Computed properties of Rb2AgBiCl6 (P4/mmm)

The starting structure is that of CsCdCl3 (Pm-3m), with Cs replaced by Rb and Cd replaced by equal parts of Ag and Bi in one ordered arrangement.

How was it computed?
The geometry is from PBE (VASP, 450 eV cutoff) under symmetry constraints. Values from the machine-learned potential PET-MAD-S 1.6 follow a separate relaxation.

Computing times, on virtual CPUs of a shared server
Method | k-points | One run
PBE (VASP) | 5×5×2 | 2.5 min on 1 CPU
LAK (VASP) | 5×5×2 | 7.3 min on 1 CPU
PET-MAD-S 1.6 | n/a | under 1 s on 1 CPU
One run is the wall time to compute the 10-atom cell from scratch, at fixed geometry with those k-points, plus any analysis of its bands, orbitals and charges, which differs between methods.

A machine-learned potential finds that this structure, once disturbed, distorts and gains at least 25 meV per atom.

Where are the atoms?
The crystal is tetragonal (P4/mmm). Its primitive cell in extended XYZ format, in Å:
10
Lattice="5.4194 0 0 0 5.4194 0 0 0 11.467" pbc="T T T"
Cl 2.71 2.71 8.783
Cl 2.71 0 0
Cl 0 2.71 0
Cl 2.71 2.71 2.684
Cl 2.71 0 5.734
Cl 0 2.71 5.734
Rb 0 0 7.808
Rb 0 0 3.659
Ag 2.71 2.71 5.734
Bi 2.71 2.71 0

Ag has 6 Cl at 2.71 to 3.05 Å; Bi has 6 Cl at 2.68 to 2.71 Å.

What does the calculation predict?
Method | Formation energy (eV/atom) | Volume per atom (Å³) | Bulk modulus (GPa) | Highest TO phonon at Γ (cm⁻¹)
PBE | −1.288 | 33.68 | n/a | 235
PET-MAD-S 1.6 | −1.490 | 32.02 | 24 | 250

It has no band gap in PBE.

What is known of its stability?
At 0 K, PBE finds no imaginary vibration at the zone centre, though PET-MAD-S 1.6 finds a vibration that is very soft or unstable.